Relaxed structures: HfNbCSn

In HfNbCSn, every Sn atom was replaced by Si, Ge, Sb or Pb. Each began in the structure of HfNbCSn, and the atoms and the lattice relaxed within its symmetry.

HfNbCSn (P-3m1), relaxed in PBEsol (GPAW):
{"group": "P-3m1", "cell": {"a": 3.271, "c": 14.003}, "sites": [["C", "1a", 0, 0, 0], ["C", "1b", 0, 0, 0.5], ["Hf", "2d", "1/3", "2/3", 0.0884], ["Nb", "2d", "1/3", "2/3", 0.4199], ["Sn", "2d", "1/3", "2/3", 0.7417]]}

HfNbCSn (P-3m1), relaxed in SOGGA (VASP):
{"group": "P-3m1", "cell": {"a": 3.256, "c": 14.006}, "sites": [["C", "1a", 0, 0, 0], ["C", "1b", 0, 0, 0.5], ["Hf", "2d", "1/3", "2/3", 0.088], ["Nb", "2d", "1/3", "2/3", 0.4196], ["Sn", "2d", "1/3", "2/3", 0.7421]]}

HfNbCSi (P-3m1), relaxed in PBEsol (GPAW):
{"group": "P-3m1", "cell": {"a": 3.21, "c": 12.926}, "sites": [["C", "1a", 0, 0, 0], ["C", "1b", 0, 0, 0.5], ["Hf", "2d", "1/3", "2/3", 0.0992], ["Nb", "2d", "1/3", "2/3", 0.4093], ["Si", "2d", "1/3", "2/3", 0.7409]]}

HfNbCSi (P-3m1), relaxed in SOGGA (VASP):
{"group": "P-3m1", "cell": {"a": 3.191, "c": 12.932}, "sites": [["C", "1a", 0, 0, 0], ["C", "1b", 0, 0, 0.5], ["Hf", "2d", "1/3", "2/3", 0.0987], ["Nb", "2d", "1/3", "2/3", 0.409], ["Si", "2d", "1/3", "2/3", 0.7414]]}

HfNbCGe (P-3m1), relaxed in PBEsol (GPAW):
{"group": "P-3m1", "cell": {"a": 3.236, "c": 13.057}, "sites": [["C", "1a", 0, 0, 0], ["C", "1b", 0, 0, 0.5], ["Ge", "2d", "1/3", "2/3", 0.7413], ["Hf", "2d", "1/3", "2/3", 0.0969], ["Nb", "2d", "1/3", "2/3", 0.4124]]}

HfNbCGe (P-3m1), relaxed in SOGGA (VASP):
{"group": "P-3m1", "cell": {"a": 3.22, "c": 13.048}, "sites": [["C", "1a", 0, 0, 0], ["C", "1b", 0, 0, 0.5], ["Ge", "2d", "1/3", "2/3", 0.7419], ["Hf", "2d", "1/3", "2/3", 0.0965], ["Nb", "2d", "1/3", "2/3", 0.4121]]}

HfNbCSb (P-3m1), relaxed in PBEsol (GPAW):
{"group": "P-3m1", "cell": {"a": 3.361, "c": 13.229}, "sites": [["C", "1a", 0, 0, 0], ["C", "1b", 0, 0, 0.5], ["Hf", "2d", "1/3", "2/3", 0.091], ["Nb", "2d", "1/3", "2/3", 0.4174], ["Sb", "2d", "1/3", "2/3", 0.7404]]}

HfNbCSb (P-3m1), relaxed in SOGGA (VASP):
{"group": "P-3m1", "cell": {"a": 3.344, "c": 13.248}, "sites": [["C", "1a", 0, 0, 0], ["C", "1b", 0, 0, 0.5], ["Hf", "2d", "1/3", "2/3", 0.0904], ["Nb", "2d", "1/3", "2/3", 0.4173], ["Sb", "2d", "1/3", "2/3", 0.7408]]}

HfNbCPb (P-3m1), relaxed in PBEsol (GPAW):
{"group": "P-3m1", "cell": {"a": 3.307, "c": 14.184}, "sites": [["C", "1a", 0, 0, 0], ["C", "1b", 0, 0, 0.5], ["Hf", "2d", "1/3", "2/3", 0.0855], ["Nb", "2d", "1/3", "2/3", 0.4228], ["Pb", "2d", "1/3", "2/3", 0.742]]}

HfNbCPb (P-3m1), relaxed in SOGGA (VASP):
{"group": "P-3m1", "cell": {"a": 3.292, "c": 14.187}, "sites": [["C", "1a", 0, 0, 0], ["C", "1b", 0, 0, 0.5], ["Hf", "2d", "1/3", "2/3", 0.0851], ["Nb", "2d", "1/3", "2/3", 0.4224], ["Pb", "2d", "1/3", "2/3", 0.7425]]}

HfNbCGe (P-3m1), held on the lattice of HfNbCSn, relaxed in r2SCAN (VASP):
{"group": "P-3m1", "cell": {"a": 3.3, "c": 14.052}, "sites": [["C", "1a", 0, 0, 0], ["C", "1b", 0, 0, 0.5], ["Ge", "2d", "1/3", "2/3", 0.7411], ["Hf", "2d", "1/3", "2/3", 0.0917], ["Nb", "2d", "1/3", "2/3", 0.4163]]}

HfNbCGe (P-3m1), held on the lattice of HfNbCSn, relaxed in PBEsol (GPAW):
{"group": "P-3m1", "cell": {"a": 3.271, "c": 14.003}, "sites": [["C", "1a", 0, 0, 0], ["C", "1b", 0, 0, 0.5], ["Ge", "2d", "1/3", "2/3", 0.7402], ["Hf", "2d", "1/3", "2/3", 0.0925], ["Nb", "2d", "1/3", "2/3", 0.4165]]}

HfNbCGe (P-3m1), held on the lattice of HfNbCSn, relaxed in SOGGA (VASP):
{"group": "P-3m1", "cell": {"a": 3.256, "c": 14.006}, "sites": [["C", "1a", 0, 0, 0], ["C", "1b", 0, 0, 0.5], ["Ge", "2d", "1/3", "2/3", 0.7407], ["Hf", "2d", "1/3", "2/3", 0.0921], ["Nb", "2d", "1/3", "2/3", 0.4162]]}
